Relaxed structures: Sr2Pt5Cd5

One point defect at a time was put into Sr2Pt5Cd5: Sr vacancy; Cd vacancy (next to 2 Cd and 6 Pt). The perfect cell has 36 atoms. Its lattice was held, and the atoms relaxed.

A neutral Sr vacancy in Sr2Pt5Cd5 (Amm2), 36-atom cell, relaxed in PBEsol:
35
Lattice="9.1759 0 0 0 0 9.4462 0 -8.5223 -4.7231" pbc="T T T"
Pt 6.932 -5.774 -3.127
Cd 4.56 -7.077 -2.525
Pt 9.111 -4.229 -2.291
Pt 0.115 -6.989 -2.218
Cd 2.279 -2.85 -1.556
Pt 4.547 -2.96 -0.071
Sr 2.026 -5.667 -0.006
Sr 7.077 -5.653 0.02
Cd 0.004 -2.876 0.083
Sr 1.724 0 0.054
Pt 2.299 -2.932 1.575
Pt 6.932 -2.749 1.596
Cd 4.514 -7.122 2.185
Cd 4.56 -1.445 2.198
Cd 4.739 -4.26 2.305
Pt 0.042 -7.101 2.368
Pt 9.111 -4.294 2.432
Pt 0.115 -1.533 2.505
Cd 7.015 0 2.562
Cd 2.279 -5.672 3.167
Cd 2.326 0 3.29
Cd 6.864 -6.336 3.501
Pt 4.821 0 4.53
Pt 4.547 -5.562 4.652
Sr 2.026 -2.855 4.717
Sr 7.077 -2.87 4.743
Cd 9.032 0 4.75
Cd 0.004 -5.646 4.807
Pt 2.299 -5.591 6.298
Pt 2.253 0 6.259
Pt 6.883 0 6.415
Cd 4.514 -1.4 6.908
Cd 4.739 -4.262 7.029
Pt 0.042 -1.421 7.091
Cd 6.864 -2.186 8.224

A neutral Cd vacancy (next to 2 Cd and 6 Pt) in Sr2Pt5Cd5 (Amm2), 36-atom cell, relaxed in PBEsol:
{"group": "Amm2", "cell": {"a": 9.176, "b": 17.045, "c": 9.446}, "sites": [["Cd", "4c", 0.2286, 0, 0.3608], ["Cd", "4d", 0, 0.1659, 0.005], ["Cd", "4e", 0.5, 0.0816, 0.7342], ["Cd", "4e", 0.5, 0.0842, 0.2429], ["Cd", "4e", 0.5, 0.2494, 0.2367], ["Cd", "8f", 0.2471, 0.166, 0.8345], ["Pt", "2b", 0.5, 0, 0.4874], ["Pt", "4c", 0.2417, 0, 0.6646], ["Pt", "4d", 0, 0.0786, 0.7542], ["Pt", "4d", 0, 0.0824, 0.2505], ["Pt", "4d", 0, 0.2482, 0.2564], ["Pt", "4e", 0.5, 0.162, 0.989], ["Pt", "8f", 0.2488, 0.1691, 0.1656], ["Sr", "4c", 0.2246, 0, 0.0082], ["Sr", "8f", 0.2133, 0.1664, 0.4994]]}
